Crystal record: TaNbV2O10 (Pm)

The starting structure is that of Ta2O5 (Pmmn), with 1/2 of the Ta replaced by V and 1/4 of the Ta replaced by Nb in one ordered arrangement.

How was it computed?
PBE: plane-wave DFT (VASP), gave the structure
HSE03: hybrid DFT (VASP), at the PBE geometry
MACE-MPA-0: machine-learned potential, relaxed for itself

Computing times, on virtual CPUs of a shared server
Method | k-points | One run
PBE (VASP) | 7×7×2 | 5.7 min on 1 CPU
r2SCAN (VASP) | 7×7×2 | 4.5 min on 4 CPUs
HSE03 (VASP) | 4×4×1 | 11 min on 4 CPUs
MACE-MPA-0 | n/a | under 1 s on 1 CPU
One run is the wall time to compute the 14-atom cell from scratch, at fixed geometry with those k-points, plus any analysis of its bands, orbitals and charges, which differs between methods.

Where are the atoms?
The crystal is monoclinic (Pm). Its primitive cell in extended XYZ format, in Å:
14
Lattice="0 4.023 0.0002 -3.7334 0 0 0 0.0495 12.4529" pbc="T T T"
O -1.867 4.022 10.142
O 0 0.076 8.529
O 0 4.033 3.944
O -1.867 0.009 2.277
O 0 1.969 1.717
O -1.867 2.062 4.511
O -1.867 2.03 8.161
O -1.867 0.052 6.424
O 0 4.036 12.25
O 0 2.065 10.511
V 0 3.667 10.506
V -1.867 0.428 8.182
Nb -1.867 0.278 4.534
Ta 0 3.805 1.71

Ta has 6 O at 1.84 to 2.25 Å; Nb has 6 O at 1.78 to 2.27 Å; V has 5 O at 1.60 to 2.02 Å.

What is known of its stability?
At 0 K, MACE-MPA-0 finds no imaginary vibration in a supercell of 56 atoms.

What does the calculation predict?
Band gap (eV): PBE gives 1.52, HSE03 gives 2.63
Formation energy (eV/atom): PBE gives −2.517
Volume per atom (Å³): PBE gives 13.36, MACE-MPA-0 gives 13.60
Bulk modulus (GPa): MACE-MPA-0 gives 113
Harmonic-mean electron mass (m_e): PBE gives 2.249
Harmonic-mean hole mass (m_e): PBE gives 2.69

In PBE the gap is indirect; the valence edge is mainly O p; the conduction edge is mainly V d.